Orthorhombic TaSb2BiO10 from first principles

This crystal was built from TaNb2VO10 (Amm2; itself made from Ta2O5 by substitution) by replacing Nb by Sb, then replacing V by Bi.

We optimised the atoms and lattice with plane-wave PBEsol in VASP, keeping the symmetry. We then ran LAK (VASP) on the result. For comparison we relaxed it with the machine-learned potential PET-OMat-S.

Computing times, on virtual CPUs of a shared server
Method | k-points | One run
PBEsol (VASP) | 4×5×5 | 5.6 min on 1 CPU
LAK (VASP) | 4×5×5 | 5.4 min on 6 CPUs
PET-OMat-S | n/a | under 1 s on 1 CPU
One run is the wall time to compute the 14-atom cell from scratch, at fixed geometry with those k-points, plus any analysis of its bands, orbitals and charges, which differs between methods.

Spin-orbit coupling is left out of the properties listed below, though the crystal holds Bi.

data_TaSb2BiO10
_symmetry_space_group_name_H-M 'Amm2'
_symmetry_Int_Tables_number 38
_cell_length_a 7.059
_cell_length_b 7.063
_cell_length_c 9.677
_cell_angle_alpha 90
_cell_angle_beta 90
_cell_angle_gamma 90
loop_
_atom_site_label
_atom_site_fract_x
_atom_site_fract_y
_atom_site_fract_z
O1 0 0 0.0103
O2 0.2789 0 0.1887
O3 0 0.2093 0.3224
O4 0.5 0 0.4975
O5 0.2221 0 0.6668
O6 0.5 0.2831 0.3173
Bi1 0 0 0.8011
Sb1 0.5 0 0.6966
Sb2 0.5 0 0.2999
Ta1 0 0 0.2041

Ta has 5 O at 1.87 to 1.97 Å; Bi has 5 O at 2.02 to 2.06 Å; Sb has 5 O at 1.90 to 2.01 Å.

Band gap (eV): PBEsol gives 0.86, LAK gives 1.46
Formation energy (eV/atom): PBEsol gives −1.435
Volume per atom (Å³): PBEsol gives 17.23, PET-OMat-S gives 17.79
Harmonic-mean electron mass (m_e): PBEsol gives 0.481
Harmonic-mean hole mass (m_e): PBEsol gives 3.02

In PBEsol the gap is indirect; the valence edge is mainly O p.

At 0 K, PET-OMat-S finds it unstable against strain.